Trigonal Pb2ZnO3 from first principles

This crystal was built from Ca2MgO3 (P-3m1) by replacing Mg by Zn, then replacing Ca by Pb.

How was it computed?
PBEsol: plane-wave DFT (VASP), gave the structure
HSE06: hybrid DFT (VASP), relaxed for itself
SevenNet-0+D3(BJ): machine-learned potential, relaxed for itself
r2SCAN: meta-GGA DFT (GPAW), relaxed for itself

Computing times, on virtual CPUs of a shared Intel Xeon server
Method | k-points | One run
PBEsol (VASP) | 9×9×3 | not given
r2SCAN (GPAW) | 9×9×3 | 4.2 min on 4 CPUs
LMBJ (VASP) | 9×9×3 | not given
HSE06 (VASP) | 5×5×2 | not given
sX-LDA (VASP) | 5×5×2 | not given
SevenNet-0+D3(BJ) | n/a | under 1 s on 1 CPU
One run is the wall time to compute the 6-atom cell from scratch, at fixed geometry with those k-points, plus any analysis of its bands, orbitals and charges, which differs between methods. Semilocal runs correct the energies, forces and stresses of HSE06 (VASP) and sX-LDA (VASP) for a coarse k-mesh, and a single run's time leaves them out.

A machine-learned potential finds that this structure, once disturbed, distorts and gains at least 206 meV per atom. Spin-orbit coupling is left out of the properties listed below, though the crystal holds Pb. The HSE06 k-mesh is coarse, which can put its gap about 0.1 eV off.

Where are the atoms?
Trigonal, P-3m1 (No. 164), with a = 3.417 Å, c = 8.635 Å
O 1b (0, 0, 1/2), 2d (2/3, 1/3, 0.123)
Zn 1a (0, 0, 0)
Pb 2d (1/3, 2/3, 0.314)

Zn has 6 O at 2.24 Å; Pb has 6 O at 2.55 to 2.57 Å.

What is known of its stability?
At 0 K, PBEsol finds it unstable against strain, though local-orbital LDA in the program SIESTA finds no imaginary vibration at the zone centre.

What does the calculation predict?
Property | PBEsol | HSE06 | SevenNet-0+D3(BJ) | r2SCAN
Band gap (eV) | 0.00 | 0.72 | n/a | 0.25
Formation energy (eV/atom) | −0.989 | −0.872 | −1.027 | −1.019
Volume per atom (Å³) | 14.55 | 14.80 | 14.67 | 14.73
Harmonic-mean electron mass (m_e) | n/a | 0.283 | n/a | n/a
Harmonic-mean hole mass (m_e) | n/a | 0.33 | n/a | n/a
Highest TO phonon at Γ (cm⁻¹) | 404 | n/a | 408 | n/a

It has no band gap in PBEsol.